Computed properties of ZrTi3Mn2 (P4/mmm)

The starting structure is a calculated one from the Alexandria database (agm005772164).

Method
Our DFT code relaxed the cell in r2SCAN, with our DFT code's soft PAW datasets, plane waves to 500 eV, Gaussian smearing of 0.1 eV. A copy was also relaxed with PBEsol (our DFT code), the machine-learned potential MACE-MPA-0 and the hybrid HSE06 (our DFT code).

Computing times, on virtual CPUs of a shared AMD EPYC server
Method | k-points | One run
r2SCAN (our DFT code) | 13×13×4 | 45 s on 1 CPU
r2SCAN (VASP) | 13×13×4 | not given
PBEsol (our DFT code) | 13×13×4 | 31 s on 1 CPU
r2SCAN+rVV10 (our DFT code) | 13×13×4 | 36 s on 1 CPU
MVS (VASP) | 13×13×4 | not given
HSE06 (our DFT code) | 12×12×4 | 43 s on 6 CPUs
MACE-MPA-0 | n/a | under 1 s on 1 CPU
One run is the wall time to compute the 6-atom cell from scratch, at fixed geometry with those k-points, plus any analysis of its bands, orbitals and charges, which differs between methods.

The properties listed below are for a state with no moment on Mn. The formation energy's elemental references include antiferromagnetic fcc Mn. HSE06 tends to make a metal's bands too wide and its moments too large, so a GGA is often nearer to measurement. The density of states is a broadened average over interpolated bands, and can be 20% or more from the value at the Fermi level itself.

Structure
data_ZrTi3Mn2
_symmetry_space_group_name_H-M 'P4/mmm'
_symmetry_Int_Tables_number 123
_cell_length_a 3.009
_cell_length_b 3.009
_cell_length_c 10.243
_cell_angle_alpha 90
_cell_angle_beta 90
_cell_angle_gamma 90
loop_
_atom_site_label
_atom_site_fract_x
_atom_site_fract_y
_atom_site_fract_z
Ti1 0.5 0.5 0.5
Ti2 0.5 0.5 0.2224
Mn1 0 0 0.351
Zr1 0 0 0

Properties
Formation energy (eV/atom): r2SCAN gives −0.043, PBEsol gives −0.182, MACE-MPA-0 gives −0.173, HSE06 gives 0.331
Bulk modulus (GPa): PBEsol gives 144, MACE-MPA-0 gives 125, HSE06 gives 144
Density of states within 0.4 eV of E_F (states/eV per atom): r2SCAN gives 1.07, PBEsol gives 1.19, HSE06 gives 0.61
Shear modulus (GPa): PBEsol gives 42, MACE-MPA-0 gives 45, HSE06 gives 67

Stability
At 0 K, PBEsol finds no imaginary vibration at the zone centre.